Relaxed structures: VCrB2

Hydrostatic pressure was applied to VCrB2. The atoms and the lattice relaxed at each pressure.

VCrB2 (Amm2), relaxed in optB86b-vdW (VASP):
{"group": "Amm2", "cell": {"a": 2.928, "b": 2.982, "c": 7.912}, "sites": [["B", "2a", 0, 0, 0.2883], ["B", "2b", 0.5, 0, 0.4151], ["Cr", "2b", 0.5, 0, 0.7052], ["V", "2a", 0, 0, 0.0001]]}

VCrB2 (Amm2), relaxed in GAM (VASP):
{"group": "Amm2", "cell": {"a": 2.908, "b": 2.914, "c": 7.844}, "sites": [["B", "2a", 0, 0, 0.2862], ["B", "2b", 0.5, 0, 0.4168], ["Cr", "2b", 0.5, 0, 0.7065], ["V", "2a", 0, 0, 0.9992]]}

VCrB2 (Amm2), relaxed in r2SCAN+rVV10 (our DFT code):
{"group": "Amm2", "cell": {"a": 2.922, "b": 2.966, "c": 7.878}, "sites": [["B", "2a", 0, 0, 0.2878], ["B", "2b", 0.5, 0, 0.4153], ["Cr", "2b", 0.5, 0, 0.7058], ["V", "2a", 0, 0, 0.9998]]}

VCrB2 (Amm2), relaxed in LDA (CP2K):
{"group": "Amm2", "cell": {"a": 2.889, "b": 2.934, "c": 7.808}, "sites": [["B", "2a", 0, 0, 0.2882], ["B", "2b", 0.5, 0, 0.4149], ["Cr", "2b", 0.5, 0, 0.7057], ["V", "2a", 0, 0, 0.9999]]}

VCrB2 (Amm2), at 2.5 GPa, relaxed in r2SCAN (our DFT code):
{"group": "Amm2", "cell": {"a": 2.918, "b": 2.962, "c": 7.871}, "sites": [["B", "2a", 0, 0, 0.2879], ["B", "2b", 0.5, 0, 0.4152], ["Cr", "2b", 0.5, 0, 0.7058], ["V", "2a", 0, 0, 0.9998]]}

VCrB2 (Amm2), at 2.5 GPa, relaxed in PBEsol (our DFT code):
{"group": "Amm2", "cell": {"a": 2.906, "b": 2.951, "c": 7.847}, "sites": [["B", "2a", 0, 0, 0.2878], ["B", "2b", 0.5, 0, 0.4154], ["Cr", "2b", 0.5, 0, 0.7058], ["V", "2a", 0, 0, 0.9997]]}

VCrB2 (Amm2), at 2.5 GPa, relaxed in optB86b-vdW (VASP):
{"group": "Amm2", "cell": {"a": 2.92, "b": 2.973, "c": 7.892}, "sites": [["B", "2a", 0, 0, 0.2882], ["B", "2b", 0.5, 0, 0.4152], ["Cr", "2b", 0.5, 0, 0.7051], ["V", "2a", 0, 0, 0.0002]]}

VCrB2 (Amm2), at 2.5 GPa, relaxed in GAM (VASP):
{"group": "Amm2", "cell": {"a": 2.901, "b": 2.907, "c": 7.826}, "sites": [["B", "2a", 0, 0, 0.2862], ["B", "2b", 0.5, 0, 0.4169], ["Cr", "2b", 0.5, 0, 0.7064], ["V", "2a", 0, 0, 0.9993]]}

VCrB2 (Amm2), at 2.5 GPa, relaxed in r2SCAN+rVV10 (our DFT code):
{"group": "Amm2", "cell": {"a": 2.914, "b": 2.957, "c": 7.858}, "sites": [["B", "2a", 0, 0, 0.2878], ["B", "2b", 0.5, 0, 0.4153], ["Cr", "2b", 0.5, 0, 0.7057], ["V", "2a", 0, 0, 0.9999]]}

VCrB2 (Amm2), at 2.5 GPa, relaxed in HSE06 (our DFT code):
{"group": "Amm2", "cell": {"a": 2.916, "b": 2.934, "c": 7.811}, "sites": [["B", "2a", 0, 0, 0.287], ["B", "2b", 0.5, 0, 0.4156], ["Cr", "2b", 0.5, 0, 0.7054], ["V", "2a", 0, 0, 0.0006]]}

VCrB2 (Amm2), at 2.5 GPa, relaxed in HSE12s (our DFT code):
{"group": "Amm2", "cell": {"a": 2.911, "b": 2.92, "c": 7.792}, "sites": [["B", "2a", 0, 0, 0.2866], ["B", "2b", 0.5, 0, 0.4155], ["Cr", "2b", 0.5, 0, 0.7054], ["V", "2a", 0, 0, 0.0012]]}

VCrB2 (Amm2), at 2.5 GPa, relaxed in LDA (CP2K):
{"group": "Amm2", "cell": {"a": 2.882, "b": 2.925, "c": 7.789}, "sites": [["B", "2a", 0, 0, 0.2881], ["B", "2b", 0.5, 0, 0.4149], ["Cr", "2b", 0.5, 0, 0.7056], ["V", "2a", 0, 0, 0]]}

VCrB2 (Amm2), at 5 GPa, relaxed in r2SCAN (our DFT code):
{"group": "Amm2", "cell": {"a": 2.911, "b": 2.954, "c": 7.851}, "sites": [["B", "2a", 0, 0, 0.2878], ["B", "2b", 0.5, 0, 0.4152], ["Cr", "2b", 0.5, 0, 0.7057], ["V", "2a", 0, 0, 0.9999]]}

VCrB2 (Amm2), at 5 GPa, relaxed in PBEsol (our DFT code):
{"group": "Amm2", "cell": {"a": 2.899, "b": 2.942, "c": 7.828}, "sites": [["B", "2a", 0, 0, 0.2877], ["B", "2b", 0.5, 0, 0.4155], ["Cr", "2b", 0.5, 0, 0.7057], ["V", "2a", 0, 0, 0.9998]]}

VCrB2 (Amm2), at 5 GPa, relaxed in optB86b-vdW (VASP):
{"group": "Amm2", "cell": {"a": 2.913, "b": 2.964, "c": 7.872}, "sites": [["B", "2a", 0, 0, 0.2881], ["B", "2b", 0.5, 0, 0.4153], ["Cr", "2b", 0.5, 0, 0.705], ["V", "2a", 0, 0, 0.0003]]}

VCrB2 (Amm2), at 5 GPa, relaxed in GAM (VASP):
{"group": "Amm2", "cell": {"a": 2.895, "b": 2.9, "c": 7.807}, "sites": [["B", "2a", 0, 0, 0.2862], ["B", "2b", 0.5, 0, 0.4169], ["Cr", "2b", 0.5, 0, 0.7063], ["V", "2a", 0, 0, 0.9993]]}

VCrB2 (Amm2), at 5 GPa, relaxed in r2SCAN+rVV10 (our DFT code):
{"group": "Amm2", "cell": {"a": 2.907, "b": 2.949, "c": 7.84}, "sites": [["B", "2a", 0, 0, 0.2877], ["B", "2b", 0.5, 0, 0.4154], ["Cr", "2b", 0.5, 0, 0.7056], ["V", "2a", 0, 0, 0]]}

VCrB2 (Amm2), at 5 GPa, relaxed in HSE06 (our DFT code):
{"group": "Amm2", "cell": {"a": 2.909, "b": 2.926, "c": 7.794}, "sites": [["B", "2a", 0, 0, 0.287], ["B", "2b", 0.5, 0, 0.4157], ["Cr", "2b", 0.5, 0, 0.7053], ["V", "2a", 0, 0, 0.0007]]}

VCrB2 (Amm2), at 5 GPa, relaxed in HSE12s (our DFT code):
{"group": "Amm2", "cell": {"a": 2.904, "b": 2.913, "c": 7.774}, "sites": [["B", "2a", 0, 0, 0.2866], ["B", "2b", 0.5, 0, 0.4156], ["Cr", "2b", 0.5, 0, 0.7054], ["V", "2a", 0, 0, 0.0012]]}

VCrB2 (Amm2), at 5 GPa, relaxed in LDA (CP2K):
{"group": "Amm2", "cell": {"a": 2.875, "b": 2.917, "c": 7.771}, "sites": [["B", "2a", 0, 0, 0.2881], ["B", "2b", 0.5, 0, 0.415], ["Cr", "2b", 0.5, 0, 0.7055], ["V", "2a", 0, 0, 0.0001]]}

VCrB2 (Amm2), at 10 GPa, relaxed in r2SCAN (our DFT code):
{"group": "Amm2", "cell": {"a": 2.897, "b": 2.937, "c": 7.815}, "sites": [["B", "2a", 0, 0, 0.2877], ["B", "2b", 0.5, 0, 0.4153], ["Cr", "2b", 0.5, 0, 0.7055], ["V", "2a", 0, 0, 0.0001]]}

VCrB2 (Amm2), at 10 GPa, relaxed in PBEsol (our DFT code):
{"group": "Amm2", "cell": {"a": 2.885, "b": 2.925, "c": 7.792}, "sites": [["B", "2a", 0, 0, 0.2876], ["B", "2b", 0.5, 0, 0.4156], ["Cr", "2b", 0.5, 0, 0.7055], ["V", "2a", 0, 0, 0]]}

VCrB2 (Amm2), at 10 GPa, relaxed in optB86b-vdW (VASP):
{"group": "Amm2", "cell": {"a": 2.899, "b": 2.947, "c": 7.835}, "sites": [["B", "2a", 0, 0, 0.288], ["B", "2b", 0.5, 0, 0.4154], ["Cr", "2b", 0.5, 0, 0.7048], ["V", "2a", 0, 0, 0.0005]]}

VCrB2 (Amm2), at 10 GPa, relaxed in GAM (VASP):
{"group": "Amm2", "cell": {"a": 2.882, "b": 2.886, "c": 7.774}, "sites": [["B", "2a", 0, 0, 0.2861], ["B", "2b", 0.5, 0, 0.417], ["Cr", "2b", 0.5, 0, 0.7061], ["V", "2a", 0, 0, 0.9995]]}

VCrB2 (Amm2), at 10 GPa, relaxed in r2SCAN+rVV10 (our DFT code):
{"group": "Amm2", "cell": {"a": 2.893, "b": 2.932, "c": 7.804}, "sites": [["B", "2a", 0, 0, 0.2876], ["B", "2b", 0.5, 0, 0.4155], ["Cr", "2b", 0.5, 0, 0.7054], ["V", "2a", 0, 0, 0.0002]]}

VCrB2 (Amm2), at 10 GPa, relaxed in HSE06 (our DFT code):
{"group": "Amm2", "cell": {"a": 2.896, "b": 2.911, "c": 7.76}, "sites": [["B", "2a", 0, 0, 0.2869], ["B", "2b", 0.5, 0, 0.4158], ["Cr", "2b", 0.5, 0, 0.7052], ["V", "2a", 0, 0, 0.0008]]}

VCrB2 (Amm2), at 10 GPa, relaxed in HSE12s (our DFT code):
{"group": "Amm2", "cell": {"a": 2.891, "b": 2.898, "c": 7.741}, "sites": [["B", "2a", 0, 0, 0.2865], ["B", "2b", 0.5, 0, 0.4156], ["Cr", "2b", 0.5, 0, 0.7052], ["V", "2a", 0, 0, 0.0013]]}

VCrB2 (Amm2), at 10 GPa, relaxed in LDA (CP2K):
{"group": "Amm2", "cell": {"a": 2.862, "b": 2.902, "c": 7.737}, "sites": [["B", "2a", 0, 0, 0.288], ["B", "2b", 0.5, 0, 0.4151], ["Cr", "2b", 0.5, 0, 0.7054], ["V", "2a", 0, 0, 0.0003]]}
